Computed properties of Li3PSeS3 (Cm)

This crystal was derived from Li3PS4 (I-42m) by replacing 25% of the S by Se in an ordered pattern.

Method
PBE: plane-wave DFT (GPAW), gave the structure
PET-OMat-S+D3(BJ): machine-learned potential, relaxed for itself

Computing times, on virtual CPUs of a shared server
Method | k-points | One run
PBE (GPAW) | 6×6×6 | 62 s on 2 CPUs
PET-OMat-S+D3(BJ) | n/a | under 1 s on 1 CPU
One run is the wall time to compute the 8-atom cell from scratch, at fixed geometry with those k-points, plus any analysis of its bands, orbitals and charges, which differs between methods.

The formation energy's elemental references include orthorhombic P and the S8 molecule.

Structure
{"space_group": "Cm (No. 8)", "abc_angstrom": [8.048, 8.042, 6.488], "angles": [90, 127.46, 90], "sites": [["Li", "2a", 0.5013, 0, 0.9871], ["Li", "4b", 0.0072, 0.2374, 0.5096], ["P", "2a", 0.9906, 0, 0.9948], ["Se", "2a", 0.34, 0, 0.2485], ["S", "2a", 0.892, 0, 0.2244], ["S", "4b", 0.3808, 0.2894, 0.763]]}

Li has 3 S at 2.41 to 2.60 and 1 Se at 2.52 to 2.69 Å; P has 3 S at 2.07 and 1 Se at 2.23 Å.

Properties
Method | Band gap (eV) | Formation energy (eV/atom) | Volume per atom (Å³) | Bulk modulus (GPa)
PBE | 2.43 | −0.894 | 20.83 | n/a
PET-OMat-S+D3(BJ) | n/a | −0.977 | 19.32 | 37

In PBE the gap is nearly direct; the valence edge is mainly S p and Se p; the conduction edge is mainly P s, S p and Se p.

Stability
At 0 K, PET-OMat-S+D3(BJ) finds no imaginary vibration in a supercell of 64 atoms.